Hexagonal SnVTe4 from first principles

This crystal was built from MoVTe4 (P-6m2) by replacing Mo by Sn.

Structure relaxed by r2SCAN+rVV10 in our DFT code. Also run on that structure: PBEsol+SOC (VASP). Relaxed separately: rVV10 (our DFT code).

Computing times, on virtual CPUs of a shared AMD EPYC server
Method | k-points | One run
r2SCAN+rVV10 (our DFT code) | 12×12×3 | 2 min on 2 CPUs
rVV10 (our DFT code) | 12×12×3 | 76 s on 1 CPU
PBEsol+SOC (VASP) | 12×12×3 | not given
TASK (VASP) | 12×12×3 | not given
HSE06 (our DFT code) | 11×11×3 | 5 min on 16 CPUs
PBEsol+DMFT (w2dynamics) | 10×10×2 | not given
One run is the wall time to compute the 6-atom cell from scratch, at fixed geometry with those k-points, plus any analysis of its bands, orbitals and charges, which differs between methods. DMFT's k-points and times are for primitive cells, which can have fewer atoms, and one run covers its bands and all the iterations of its loop.

A machine-learned potential finds that this structure, once disturbed, distorts and gains at least 101 meV per atom. r2SCAN+rVV10 tends to overstate a metal's moments. The density of states is a broadened average over interpolated bands, and can be 20% or more from the value at the Fermi level itself. Bulk SnVTe4 was computed with parallel spins. At its relaxed geometry under rVV10, the lower of two antiparallel starts ends within 15 meV per magnetic atom, so the true order is left open. That test may not hold for r2SCAN+rVV10, which finds much larger moments.

The crystal is hexagonal, P-6m2 (No. 187), with a = 3.687 Å, c = 14.711 Å. Its sites are V 1e (2/3, 1/3, 0); Sn 1b (0, 0, 1/2); Te 2i (2/3, 1/3, 0.3534), 2g (0, 0, 0.1162).

Formation energy (eV/atom): r2SCAN+rVV10 gives −0.135, rVV10 gives −0.050
Spin moment per atom (μB): r2SCAN+rVV10 gives 0.17, rVV10 gives 0.16, PBEsol+SOC gives 0.16
Volume per atom (Å³): r2SCAN+rVV10 gives 28.86, rVV10 gives 29.81
Density of states at E_F (states/eV per atom): r2SCAN+rVV10 gives 0.41, rVV10 gives 0.55, PBEsol+SOC gives 0.53
Highest phonon at Γ (cm⁻¹): r2SCAN+rVV10 gives 287, rVV10 gives 263

It has no band gap in r2SCAN+rVV10, and the states at the Fermi level are mainly Te p. It has none in HSE06 either. Dynamical mean-field theory (PBEsol+DMFT in w2dynamics; U = 4.9 eV and J = 0.64 eV on V d; a static U of 2 eV on Te p) describes the paramagnet at 600 K. Such results depend on U and J, and some true Mott insulators stay metals. The paramagnet is a metal whose quasiparticles are damped, so its mass enhancement is rough. It has a mass enhancement of 1.5 and unscreened d moments of up to 0.9 μB.

At 0 K, r2SCAN+rVV10 finds no imaginary vibration at the zone centre, though rVV10 finds a vibration that is very soft or unstable.